Relaxed structures: CsPbI3

Shear strain was applied to CsPbI3 between [001] and [010]. The strain is the decrease of the right angle between them, in hundredths of a radian. Only the atoms relaxed in the strained cells.

CsPbI3 (Pnma), +1.2% shear strain between [001] and [010], relaxed in PBEsol (VASP):
{"group": "P2_1/c", "cell": {"a": 4.764, "b": 10.425, "c": 18.228, "beta": 104.46}, "sites": [["Cs", "4e", 0.4231, 0.0808, 0.6723], ["I", "4e", 0.0349, 0.2016, 0.2851], ["I", "4e", 0.2491, 0.6601, 0.9984], ["I", "4e", 0.3591, 0.0315, 0.1124], ["Pb", "4e", 0.1905, 0.1616, 0.9396]]}

CsPbI3 (Pnma), +2.4% shear strain between [001] and [010], relaxed in PBEsol (VASP):
{"group": "P2_1/c", "cell": {"a": 4.764, "b": 10.425, "c": 18.173, "beta": 103.82}, "sites": [["Cs", "4e", 0.4237, 0.0806, 0.6724], ["I", "4e", 0.0348, 0.2017, 0.2851], ["I", "4e", 0.25, 0.6601, 0.9985], ["I", "4e", 0.3559, 0.0315, 0.1124], ["Pb", "4e", 0.1913, 0.1616, 0.9397]]}

CsPbI3 (Pnma), +3.6% shear strain between [001] and [010], relaxed in PBEsol (VASP):
{"group": "P2_1/c", "cell": {"a": 4.764, "b": 10.425, "c": 18.12, "beta": 103.17}, "sites": [["Cs", "4e", 0.4245, 0.0803, 0.6725], ["I", "4e", 0.0346, 0.2018, 0.2851], ["I", "4e", 0.2502, 0.66, 0.9985], ["I", "4e", 0.352, 0.0315, 0.1123], ["Pb", "4e", 0.1931, 0.1616, 0.9397]]}
